Relaxed structures: BaSi2

In BaSi2, one Si atom in 32 (site 1 of 3) was replaced by Fe, Zn or Au. All runs used one cell of 48 atoms, in which the atoms and the lattice relaxed.

Fe substituting for Si (site 1 of 3) in BaSi2 (Pnma), 1 in 32, spin-polarized, relaxed in HSE06:
48
Lattice="-8.9496 6.7548 -0.042 8.9496 6.7548 0.042 -0.0545 6.7548 -11.5758" pbc="T T T"
Si -6.29 11.834 -11.219
Si 2.659 11.808 -11.177
Si -0.81 8.443 -10.547
Ba 3.001 15.198 -10.462
Ba 2.902 8.443 -10.426
Si -0.694 15.198 -10.34
Si -2.671 13.965 -10.017
Si -2.671 16.432 -10.017
Si -2.785 9.637 -9.895
Si 6.165 14.005 -9.853
Ba -0.183 11.829 -9.346
Ba -0.183 18.567 -9.346
Ba -4.61 11.838 -8.039
Ba 4.339 11.804 -7.997
Si 1.696 13.998 -7.474
Si 1.696 16.398 -7.474
Si 1.704 7.245 -7.438
Si 1.704 9.642 -7.438
Si -5.276 8.443 -6.907
Ba -1.443 8.443 -6.895
Si 3.699 8.443 -6.859
Ba -1.451 15.198 -6.873
Si -1.772 5.097 -6.17
Si -1.772 11.79 -6.17
Si 1.771 8.443 -5.382
Si 1.716 15.198 -5.42
Si -3.736 11.807 -4.765
Ba 1.389 5.072 -4.662
Ba 1.389 11.815 -4.662
Si 5.214 11.835 -4.723
Si -1.762 3.877 -4.127
Si -1.768 6.271 -4.08
Si -1.768 10.616 -4.08
Si -1.762 13.01 -4.127
Ba -4.404 8.443 -3.71
Ba 4.568 8.443 -3.545
Ba 0.129 1.689 -2.241
Ba 0.029 8.443 -2.068
Si 2.785 3.859 -1.67
Si -6.165 6.273 -1.712
Si 2.703 6.255 -1.662
Si 2.703 10.632 -1.662
Ba -3.069 4.964 -1.147
Ba 5.881 5.168 -1.105
Si 0.765 4.997 -1.025
Si 0.765 11.89 -1.025
Fe -2.924 8.443 -0.459
Si 6.239 8.443 -0.34

Fe substituting for Si (site 1 of 3) in BaSi2 (Pnma), 1 in 32, spin-polarized, relaxed in PBEsol:
48
Lattice="-8.7698 6.6448 -0.0196 8.7698 6.6448 0.0196 -0.0254 6.6448 -11.3553" pbc="T T T"
Si -6.089 11.635 -10.958
Si 2.681 11.622 -10.939
Si -0.76 8.306 -10.312
Ba 2.868 8.306 -10.259
Si -0.742 14.951 -10.259
Ba 2.929 14.951 -10.287
Si -2.752 9.504 -9.688
Si -2.697 13.722 -9.745
Si 6.017 13.752 -9.669
Si -2.697 16.179 -9.745
Ba -0.186 11.638 -9.201
Ba -0.186 18.263 -9.201
Ba -4.535 11.637 -7.839
Ba 4.234 11.62 -7.82
Si 1.628 13.745 -7.354
Si 1.628 16.156 -7.354
Si 1.639 7.104 -7.334
Si 1.639 9.507 -7.334
Si -5.148 8.306 -6.797
Ba -1.444 8.306 -6.76
Si 3.649 8.306 -6.776
Ba -1.451 14.951 -6.722
Si -1.693 5.008 -6.077
Si -1.693 11.604 -6.077
Si 1.71 8.306 -5.269
Si 1.656 14.951 -5.295
Ba 1.41 4.987 -4.585
Si -3.662 11.618 -4.631
Ba 1.41 11.624 -4.585
Si 5.108 11.639 -4.612
Si -1.669 3.793 -4.021
Si -1.677 6.194 -3.984
Si -1.677 10.418 -3.984
Si -1.669 12.819 -4.021
Ba -4.269 8.306 -3.623
Ba 4.515 8.306 -3.512
Ba 0.153 1.661 -2.166
Ba 0.076 8.306 -2.06
Si 2.784 3.771 -1.659
Si -5.986 6.196 -1.678
Si 2.707 6.172 -1.656
Si 2.707 10.44 -1.656
Ba -2.948 4.918 -1.103
Ba -2.948 11.694 -1.103
Si 0.75 4.915 -1.038
Si 0.75 11.697 -1.038
Fe -2.752 8.306 -0.358
Si 6.071 8.306 -0.384

Fe substituting for Si (site 1 of 3) in BaSi2 (Pnma), 1 in 32, spin-polarized, relaxed in r2SCAN:
48
Lattice="-8.9698 6.7793 -0.0227 8.9698 6.7793 0.0227 -0.0295 6.7793 -11.6221" pbc="T T T"
Si -6.28 11.872 -11.251
Si 2.689 11.855 -11.228
Si -0.787 8.474 -10.59
Ba 2.967 8.474 -10.483
Si -0.73 15.253 -10.476
Ba 3.019 15.253 -10.514
Si -2.69 14.024 -10.018
Si -2.69 16.483 -10.018
Si -2.763 9.668 -9.941
Si 6.207 14.06 -9.919
Ba -0.163 11.873 -9.378
Ba -0.163 18.634 -9.378
Ba -4.611 11.874 -8.067
Ba 4.359 11.853 -8.045
Si 1.729 7.277 -7.474
Si 1.729 9.671 -7.474
Si 1.715 14.053 -7.498
Si 1.715 16.454 -7.498
Si -5.278 8.474 -6.909
Ba -1.443 8.474 -6.919
Si 3.72 8.474 -6.88
Ba -1.462 15.253 -6.901
Si -1.774 5.109 -6.192
Si -1.774 11.839 -6.192
Si 1.785 8.474 -5.416
Si 1.735 15.253 -5.445
Si -3.735 11.853 -4.783
Si 5.235 11.875 -4.76
Ba 1.413 5.09 -4.69
Ba 1.413 11.858 -4.69
Si -1.761 3.894 -4.144
Si -1.766 6.286 -4.108
Si -1.766 10.662 -4.108
Si -1.761 13.054 -4.144
Ba -4.396 8.474 -3.673
Ba 4.588 8.474 -3.559
Ba 0.129 1.695 -2.251
Ba 0.05 8.474 -2.126
Si 2.78 3.88 -1.674
Si -6.19 6.289 -1.696
Si 2.714 6.273 -1.668
Si 2.714 10.675 -1.668
Ba -3.058 5.005 -1.14
Ba 5.912 5.164 -1.117
Si 0.769 5.026 -1.026
Si 0.769 11.922 -1.026
Fe -2.808 8.474 -0.393
Si 6.256 8.474 -0.359

Fe substituting for Si (site 1 of 3) in BaSi2 (Pnma), 1 in 32, spin-polarized, relaxed in r2SCAN+rVV10:
48
Lattice="-8.8967 6.7438 -0.0214 8.8967 6.7438 0.0214 -0.0276 6.7438 -11.558" pbc="T T T"
Si -6.218 11.81 -11.179
Si 2.679 11.793 -11.158
Si -0.772 8.43 -10.527
Ba 2.98 15.174 -10.459
Ba 2.929 8.43 -10.426
Si -0.721 15.174 -10.422
Si -2.682 13.946 -9.958
Si -2.682 16.401 -9.958
Si -2.75 9.623 -9.884
Si 6.147 13.98 -9.863
Ba -0.168 11.81 -9.328
Ba -0.168 18.537 -9.328
Ba -4.581 11.813 -8.02
Ba 4.315 11.791 -7.999
Si 1.692 13.974 -7.46
Si 1.692 16.373 -7.46
Si 1.703 7.233 -7.433
Si 1.703 9.626 -7.433
Si -5.226 8.43 -6.877
Ba -1.452 8.43 -6.879
Ba -1.47 15.174 -6.863
Si 3.696 8.43 -6.844
Si -1.75 5.081 -6.166
Si -1.75 11.778 -6.166
Si 1.76 8.43 -5.376
Si 1.713 15.174 -5.408
Si -3.712 11.792 -4.751
Ba 1.422 5.062 -4.665
Ba 1.422 11.797 -4.665
Si 5.185 11.811 -4.73
Si -1.735 3.867 -4.12
Si -1.74 6.258 -4.083
Si -1.74 10.601 -4.083
Si -1.735 12.992 -4.12
Ba -4.351 8.43 -3.655
Ba 4.56 8.43 -3.538
Ba 0.137 1.686 -2.238
Ba 0.057 8.43 -2.118
Si 2.772 3.853 -1.666
Si 2.703 6.244 -1.661
Si -6.124 6.263 -1.687
Si 2.703 10.615 -1.661
Ba -3.011 4.981 -1.13
Ba 5.886 5.134 -1.108
Si 0.758 4.997 -1.026
Si 0.758 11.863 -1.026
Fe -2.795 8.43 -0.399
Si 6.196 8.43 -0.366

Fe substituting for Si (site 1 of 3) in BaSi2 (Pnma), 1 in 32, spin-polarized, relaxed in r2SCANh:
48
Lattice="-8.9691 6.7722 -0.0289 8.9691 6.7722 0.0289 -0.0375 6.7722 -11.626" pbc="T T T"
Si -6.294 11.859 -11.261
Si 2.675 11.844 -11.233
Si -0.798 8.465 -10.597
Ba 2.952 8.465 -10.475
Si -0.722 15.237 -10.459
Ba 3.011 15.237 -10.508
Si -2.701 14.02 -10.028
Si -2.701 16.455 -10.028
Si -2.77 9.657 -9.949
Si 6.199 14.046 -9.92
Ba -0.169 11.865 -9.382
Ba -0.169 18.61 -9.382
Ba -4.615 11.864 -8.071
Ba 4.354 11.839 -8.042
Si 1.72 7.27 -7.467
Si 1.72 9.66 -7.467
Si 1.718 14.041 -7.493
Si 1.718 16.433 -7.493
Si -5.278 8.465 -6.909
Ba -1.447 8.465 -6.926
Si 3.705 8.465 -6.869
Ba -1.459 15.237 -6.919
Si -1.779 5.101 -6.194
Si -1.779 11.829 -6.194
Si 1.771 8.465 -5.413
Si 1.741 15.237 -5.442
Si -3.734 11.842 -4.786
Si 5.235 11.86 -4.757
Ba 1.41 5.083 -4.688
Ba 1.41 11.848 -4.688
Si -1.764 3.888 -4.151
Si -1.764 13.042 -4.151
Si -1.767 6.275 -4.114
Si -1.767 10.655 -4.114
Ba -4.394 8.465 -3.685
Ba 4.585 8.465 -3.562
Ba 0.131 1.693 -2.253
Ba 0.066 8.465 -2.136
Si 2.78 3.877 -1.668
Si -6.189 6.282 -1.697
Si 2.714 6.265 -1.665
Si 2.714 10.665 -1.665
Ba -3.062 4.991 -1.147
Ba 5.907 5.168 -1.118
Si 0.771 5.023 -1.028
Si 0.771 11.908 -1.028
Fe -2.842 8.465 -0.42
Si 6.257 8.465 -0.352

Zn substituting for Si (site 1 of 3) in BaSi2 (Pnma), 1 in 32, relaxed in HSE06:
48
Lattice="-8.9428 6.762 -0.0354 8.9428 6.762 0.0354 -0.0458 6.762 -11.5645" pbc="T T T"
Si 2.662 11.809 -11.174
Si -6.281 11.857 -11.209
Si -0.797 8.452 -10.542
Ba 3.036 15.214 -10.458
Ba 2.855 8.452 -10.425
Si -0.53 15.214 -10.163
Si -2.499 13.975 -10.038
Si -2.499 16.453 -10.038
Si -2.767 9.646 -9.889
Si 6.176 14.021 -9.854
Ba -0.166 11.811 -9.332
Ba -0.166 18.617 -9.332
Ba -4.577 11.865 -8.057
Ba 4.366 11.802 -8.022
Si 1.67 14.006 -7.478
Si 1.67 16.423 -7.478
Si 1.721 7.253 -7.436
Si 1.721 9.652 -7.436
Si -5.294 8.452 -6.926
Ba -1.44 8.452 -6.886
Si 3.717 8.452 -6.868
Ba -1.473 15.214 -6.79
Si -1.761 5.118 -6.162
Si -1.761 11.787 -6.162
Si 1.793 8.452 -5.384
Si 1.697 15.214 -5.43
Si -3.734 11.801 -4.77
Ba 1.387 5.086 -4.659
Ba 1.387 11.819 -4.659
Si 5.209 11.865 -4.735
Si -1.767 3.897 -4.117
Si -1.765 6.288 -4.07
Si -1.765 10.617 -4.07
Si -1.767 13.008 -4.117
Ba -4.409 8.452 -3.69
Ba 4.557 8.452 -3.521
Ba 0.121 1.69 -2.251
Ba -0.055 8.452 -1.946
Si 2.757 3.873 -1.688
Si -6.185 6.27 -1.724
Si 2.676 6.269 -1.658
Si 2.676 10.636 -1.658
Ba -3.078 5.001 -1.145
Ba 5.864 5.142 -1.11
Si 0.744 4.997 -1.02
Si 0.744 11.908 -1.02
Zn -3.067 8.452 -0.561
Si 6.24 8.452 -0.352

Zn substituting for Si (site 1 of 3) in BaSi2 (Pnma), 1 in 32, relaxed in r2SCAN:
48
Lattice="-8.973 6.7877 -0.0389 8.973 6.7877 0.0389 -0.0502 6.7877 -11.6129" pbc="T T T"
Si -6.317 11.896 -11.262
Si 2.656 11.862 -11.223
Si -0.803 8.485 -10.592
Ba 2.875 8.485 -10.485
Ba 3.033 15.272 -10.495
Si -0.552 15.272 -10.215
Si -2.52 14.03 -10.11
Si -2.52 16.515 -10.11
Si -2.772 9.679 -9.938
Si 6.201 14.078 -9.899
Ba -0.166 11.86 -9.358
Ba -0.166 18.685 -9.358
Ba 4.379 11.85 -8.063
Ba -4.594 11.907 -8.102
Si 1.736 7.286 -7.47
Si 1.736 9.683 -7.47
Si 1.698 14.065 -7.489
Si 1.698 16.48 -7.489
Si -5.299 8.485 -6.933
Ba -1.455 8.485 -6.915
Si 3.732 8.485 -6.9
Ba -1.477 15.272 -6.827
Si -1.776 5.13 -6.188
Si -1.776 11.839 -6.188
Si 1.809 8.485 -5.417
Si 1.716 15.272 -5.442
Si -3.748 11.851 -4.798
Si 5.225 11.906 -4.759
Ba 1.4 5.109 -4.679
Ba 1.4 11.861 -4.679
Si -1.781 3.912 -4.143
Si -1.778 6.303 -4.102
Si -1.778 10.667 -4.102
Si -1.781 13.058 -4.143
Ba -4.42 8.485 -3.671
Ba 4.569 8.485 -3.528
Ba 0.116 1.697 -2.266
Ba -0.076 8.485 -1.956
Si 2.747 3.9 -1.687
Si -6.226 6.282 -1.726
Si 2.672 6.295 -1.658
Si 2.672 10.674 -1.658
Ba -3.09 5.025 -1.152
Ba 5.883 5.157 -1.113
Si 0.74 5.027 -1.016
Si 0.74 11.942 -1.016
Zn -3.059 8.485 -0.539
Si 6.265 8.485 -0.347

Zn substituting for Si (site 1 of 3) in BaSi2 (Pnma), 1 in 32, relaxed in r2SCAN+rVV10:
48
Lattice="-8.9018 6.7531 -0.037 8.9018 6.7531 0.037 -0.0477 6.7531 -11.5453" pbc="T T T"
Si -6.256 11.836 -11.187
Si 2.646 11.8 -11.15
Si -0.786 8.441 -10.525
Ba 2.857 8.441 -10.42
Ba 3.001 15.195 -10.442
Si -0.533 15.195 -10.149
Si -2.507 13.957 -10.039
Si -2.507 16.432 -10.039
Si -2.757 9.635 -9.878
Si 6.145 14.001 -9.841
Ba -0.169 11.794 -9.306
Ba -0.169 18.595 -9.306
Ba -4.564 11.849 -8.054
Ba 4.337 11.787 -8.017
Si 1.671 13.986 -7.454
Si 1.672 16.403 -7.454
Si 1.71 7.244 -7.422
Si 1.71 9.639 -7.422
Si -5.252 8.441 -6.908
Ba -1.464 8.441 -6.873
Si 3.706 8.441 -6.854
Ba -1.49 15.195 -6.787
Si -1.753 5.104 -6.16
Si -1.753 11.778 -6.16
Si 1.778 8.441 -5.37
Si 1.69 15.195 -5.41
Si -3.726 11.791 -4.765
Ba 1.408 5.079 -4.654
Ba 1.408 11.803 -4.654
Si 5.176 11.845 -4.728
Si -1.757 3.887 -4.115
Si -1.753 6.277 -4.074
Si -1.753 10.606 -4.074
Si -1.757 12.995 -4.115
Ba -4.379 8.441 -3.659
Ba 4.541 8.441 -3.506
Ba 0.124 1.688 -2.252
Ba -0.068 8.441 -1.946
Si 2.739 3.872 -1.68
Si -6.162 6.258 -1.717
Si 2.66 6.266 -1.652
Si 2.66 10.616 -1.652
Ba -3.046 5 -1.141
Ba 5.856 5.13 -1.104
Si 0.727 4.997 -1.017
Si 0.727 11.886 -1.017
Zn -3.04 8.441 -0.545
Si 6.208 8.441 -0.356

Zn substituting for Si (site 1 of 3) in BaSi2 (Pnma), 1 in 32, relaxed in r2SCANh:
48
Lattice="-8.963 6.7834 -0.039 8.963 6.7834 0.039 -0.0503 6.7834 -11.6124" pbc="T T T"
Si -6.312 11.889 -11.263
Si 2.651 11.853 -11.224
Si -0.802 8.479 -10.593
Ba 2.871 8.479 -10.481
Ba 3.031 15.263 -10.492
Si -0.554 15.263 -10.217
Si -2.515 14.021 -10.106
Si -2.515 16.504 -10.106
Si -2.767 9.671 -9.94
Si 6.196 14.071 -9.901
Ba -0.165 11.852 -9.357
Ba -0.165 18.673 -9.357
Ba 4.374 11.843 -8.063
Ba -4.589 11.899 -8.102
Si 1.734 7.283 -7.467
Si 1.734 9.675 -7.467
Si 1.695 14.058 -7.487
Si 1.695 16.467 -7.487
Si -5.295 8.479 -6.932
Ba -1.454 8.479 -6.917
Si 3.726 8.479 -6.897
Ba -1.476 15.263 -6.827
Si -1.775 5.128 -6.186
Si -1.775 11.831 -6.186
Si 1.806 8.479 -5.418
Si 1.716 15.263 -5.444
Si -3.743 11.843 -4.799
Si 5.22 11.899 -4.76
Ba 1.398 5.105 -4.677
Ba 1.398 11.853 -4.677
Si -1.78 3.911 -4.145
Si -1.777 6.297 -4.103
Si -1.777 10.661 -4.103
Si -1.78 13.047 -4.145
Ba -4.415 8.479 -3.672
Ba 4.563 8.479 -3.528
Ba 0.116 1.696 -2.268
Ba -0.072 8.479 -1.96
Si 2.743 3.898 -1.685
Si -6.22 6.277 -1.724
Si 2.668 6.289 -1.655
Si 2.668 10.669 -1.655
Ba -3.086 5.021 -1.155
Ba 5.877 5.154 -1.116
Si 0.739 5.024 -1.014
Si 0.739 11.935 -1.014
Zn -3.053 8.479 -0.539
Si 6.261 8.479 -0.346
